Pt3Cu2Al (Cmmm)

The starting structure is a calculated one from the Alexandria database (agm005706715).

Method
The geometry is from PBEsol (420 eV cutoff) under symmetry constraints. Values from the hybrid HSE06 and the machine-learned potential SevenNet-0 follow a separate relaxation.

Computing times, on virtual CPUs of a shared AMD EPYC server
Method | k-points | One run
PBEsol | 9×9×5 | 95 s on 1 CPU
r2SCAN | 9×9×5 | 80 s on 1 CPU
HISS | 9×9×5 | 56 s on 16 CPUs
HSE06 | 9×9×5 | 54 s on 16 CPUs
SevenNet-0 | n/a | under 1 s on 1 CPU
One run is the wall time to compute the 12-atom cell from scratch, at fixed geometry with those k-points, plus any analysis of its bands, orbitals and charges, which differs between methods.

HSE06 tends to make a metal's bands too wide and its moments too large, so a GGA is often nearer to measurement. The density of states is a broadened average over interpolated bands, and can be 20% or more from the value at the Fermi level itself.

Structure
data_Pt3Cu2Al
_symmetry_space_group_name_H-M 'Cmmm'
_symmetry_Int_Tables_number 65
_cell_length_a 3.961
_cell_length_b 11.889
_cell_length_c 6.872
_cell_angle_alpha 90
_cell_angle_beta 90
_cell_angle_gamma 90
loop_
_atom_site_label
_atom_site_fract_x
_atom_site_fract_y
_atom_site_fract_z
Al1 0 0.1587 0.5
Cu1 0 0.5 0
Cu2 0 0.5 0.5
Cu3 0 0.1697 0
Pt1 0 0 0.245
Pt2 0 0.3323 0.258

Properties
Property | Method and value
Formation energy (eV/atom) | PBEsol gives −0.529, HSE06 gives −0.657, SevenNet-0 gives −0.559
Volume per atom (Å³) | PBEsol gives 13.48, HSE06 gives 13.72, SevenNet-0 gives 14.06
Bulk modulus (GPa) | PBEsol gives 220, SevenNet-0 gives 187
Density of states within 0.4 eV of E_F (states/eV per atom) | PBEsol gives 0.37, HSE06 gives 0.25
Shear modulus (GPa) | PBEsol gives 75, SevenNet-0 gives 45
Debye temperature from elasticity (K) | PBEsol gives 313, SevenNet-0 gives 244

It has no band gap in PBEsol, and the states at the Fermi level are mainly Pt d and Cu d. It has none in HISS or HSE06 either.

Stability
At 0 K, PBEsol finds no imaginary vibration at the zone centre.